Relaxed structures: CoNiSi4

Biaxial strain was applied to CoNiSi4 in the (001) plane. Positive strain is tensile. The atoms and the rest of the lattice relaxed, so that the only stress is the imposed one.

CoNiSi4 (P4/mmm), -3% biaxial strain in the (001) plane, relaxed in PBEsol (VASP):
{"group": "P4/mmm", "cell": {"a": 3.662, "c": 5.532}, "sites": [["Co", "1d", 0.5, 0.5, 0.5], ["Ni", "1a", 0, 0, 0], ["Si", "4i", 0, 0.5, 0.2549]]}

CoNiSi4 (P4/mmm), -1.5% biaxial strain in the (001) plane, relaxed in PBEsol (VASP):
{"group": "P4/mmm", "cell": {"a": 3.719, "c": 5.422}, "sites": [["Co", "1d", 0.5, 0.5, 0.5], ["Ni", "1a", 0, 0, 0], ["Si", "4i", 0, 0.5, 0.2545]]}

CoNiSi4 (P4/mmm), +1.5% biaxial strain in the (001) plane, relaxed in PBEsol (VASP):
{"group": "P4/mmm", "cell": {"a": 3.832, "c": 5.237}, "sites": [["Co", "1d", 0.5, 0.5, 0.5], ["Ni", "1a", 0, 0, 0], ["Si", "4i", 0, 0.5, 0.2536]]}

CoNiSi4 (P4/mmm), +3% biaxial strain in the (001) plane, relaxed in PBEsol (VASP):
{"group": "P4/mmm", "cell": {"a": 3.888, "c": 5.164}, "sites": [["Co", "1d", 0.5, 0.5, 0.5], ["Ni", "1a", 0, 0, 0], ["Si", "4i", 0, 0.5, 0.2532]]}

CoNiSi4 (P4/mmm), +3% biaxial strain in the (001) plane, other dimensions held, relaxed in PBEsol (VASP):
{"group": "P4/mmm", "cell": {"a": 3.888, "c": 5.323}, "sites": [["Co", "1d", 0.5, 0.5, 0.5], ["Ni", "1a", 0, 0, 0], ["Si", "4i", 0, 0.5, 0.2539]]}
